Triclinic TiNb2Mo6 from first principles

The starting structure is a calculated one from the Alexandria database (agm005630941).

The geometry is from r2SCAN (our DFT code, 500 eV cutoff) under symmetry constraints. Single-point runs followed with the hybrid HSE06 (our DFT code). Values from PBEsol (our DFT code) and the machine-learned potential SevenNet-l3i5 follow a separate relaxation.

Computing times, on virtual CPUs of a shared AMD EPYC server
Method | k-points | One run
r2SCAN (our DFT code) | 11×5×4 | 2.1 min on 1 CPU
r2SCAN (VASP) | 11×5×4 | not given
PBEsol (our DFT code) | 11×5×4 | 80 s on 1 CPU
r2SCAN+SOC (our DFT code) | 11×5×4 | 1.7 min on 4 CPUs
mTASK (VASP) | 11×5×4 | not given
HSE06 (our DFT code) | 10×5×4 | 89 s on 6 CPUs
HISS (our DFT code) | 10×5×4 | 99 s on 6 CPUs
SevenNet-l3i5 | n/a | under 1 s on 1 CPU
PBEsol+DMFT (w2dynamics) | 12×6×4 | not given
One run is the wall time to compute the 9-atom cell from scratch, at fixed geometry with those k-points, plus any analysis of its bands, orbitals and charges, which differs between methods. DMFT's k-points and times are for primitive cells, which can have fewer atoms, and one run covers its bands and all the iterations of its loop.

HSE06 tends to make a metal's bands too wide and its moments too large, so a GGA is often nearer to measurement. The density of states is a broadened average over interpolated bands, and can be 20% or more from the value at the Fermi level itself.

The crystal is triclinic (P-1). Its primitive cell in fractional coordinates:
a, b, c = 2.782, 6.889, 7.769 Å; α, β, γ = 100.84°, 90.22°, 97.67°
Ti 0 0 0
Nb 0.1139 0.3321 0.5577
Nb 0.8861 0.6679 0.4423
Mo 0.2328 0.6681 0.1083
Mo 0.7672 0.3319 0.8917
Mo 0.3428 0.0018 0.6698
Mo 0.6572 0.9982 0.3302
Mo 0.4521 0.3313 0.2168
Mo 0.5479 0.6687 0.7832

At 0 K, PBEsol finds no imaginary vibration at the zone centre.

Formation energy (eV/atom): r2SCAN gives −0.099, PBEsol gives −0.103, SevenNet-l3i5 gives −0.135
Volume per atom (Å³): r2SCAN gives 16.09, PBEsol gives 15.73, SevenNet-l3i5 gives 16.30
Bulk modulus (GPa): PBEsol gives 238, SevenNet-l3i5 gives 218
Density of states at E_F (states/eV per atom): r2SCAN gives 0.64, HSE06 gives 0.51, PBEsol gives 0.64
Shear modulus (GPa): PBEsol gives 92, SevenNet-l3i5 gives 40
Debye temperature from elasticity (K): PBEsol gives 416, SevenNet-l3i5 gives 280
Highest phonon at Γ (cm⁻¹): PBEsol gives 268, SevenNet-l3i5 gives 239

It has no band gap in r2SCAN. It has none in HSE06 or HISS either. Dynamical mean-field theory (PBEsol+DMFT in w2dynamics; U = 3.2 eV and J = 0.53 eV on Mo d; U = 3 eV and J = 0.48 eV on Nb d; U = 3.7 eV and J = 0.57 eV on Ti d) describes the paramagnet at 600 K. Such results depend on U and J. The paramagnet is a Fermi liquid. It has a mass enhancement of 1.1 and no large unscreened d moment.